Triclinic Au2ZnSnS3Se from first principles

This crystal was modelled from Cu2ZnSnS3Se (P1) by replacing Cu by Au.

Method
r2SCAN: meta-GGA DFT (our DFT code), gave the structure
HSE06: hybrid DFT (our DFT code), relaxed for itself
PBEsol: plane-wave DFT (our DFT code), relaxed for itself

Computing times, on virtual CPUs of a shared Intel Xeon server
Method | k-points | One run
r2SCAN (our DFT code) | 5×5×5 | 3.5 min on 1 CPU
PBEsol (our DFT code) | 5×5×5 | 2.5 min on 1 CPU
r2SCAN+SOC (our DFT code) | 5×5×5 | 6.4 min on 2 CPUs
HLE17 (VASP) | 5×5×5 | not given
HSE06 (our DFT code) | 3×3×3 | 2 min on 1 CPU
One run is the wall time to compute the 8-atom cell from scratch, at fixed geometry with those k-points, plus any analysis of its bands, orbitals and charges, which differs between methods. Semilocal runs correct the energies, forces and stresses of HSE06 (our DFT code) for a coarse k-mesh, and a single run's time leaves them out.

The formation energy's elemental references include the S8 molecule. The HSE06 k-mesh is coarse, which can put its gap about 0.05 eV off.

Properties
Band gap (eV): r2SCAN gives 1.56, HSE06 gives 2.10, PBEsol gives 0.75
Formation energy (eV/atom): r2SCAN gives −0.359, HSE06 gives −0.344, PBEsol gives −0.269
Volume per atom (Å³): r2SCAN gives 23.86, HSE06 gives 24.32, PBEsol gives 22.37
Bulk modulus (GPa): PBEsol gives 40
Harmonic-mean electron mass (m_e): r2SCAN gives 0.538, HSE06 gives 0.444, PBEsol gives 0.324
Harmonic-mean hole mass (m_e): HSE06 gives 0.74

The hybrid HSEsol in our DFT code has no result, as its relaxation didn't settle in 14 steps.

Stability
At 0 K, r2SCAN finds no imaginary vibration at the zone centre, though the machine-learned potential PET-MAD-S 1.6 finds a vibration that is very soft or unstable.

Structure
Triclinic, P1 (No. 1), with a = 5.900 Å, b = 6.030 Å, c = 6.790 Å, α = 115.7°, β = 115.6°, γ = 90.3°
S (0.171, 0.124, 0.744), (0.832, 0.395, 0.270), (0.302, 0.818, 0.198)
Au (0.986, 0.164, 0.999), (0.728, 0.044, 0.471)
Zn (0.507, 0.525, 0.011)
Se (0.631, 0.612, 0.752)
Sn (0.239, 0.708, 0.485)

Zn has 3 S at 2.37 to 2.47 and 1 Se at 2.42 Å; Sn has 3 S at 2.45 to 2.52 and 1 Se at 2.50 Å.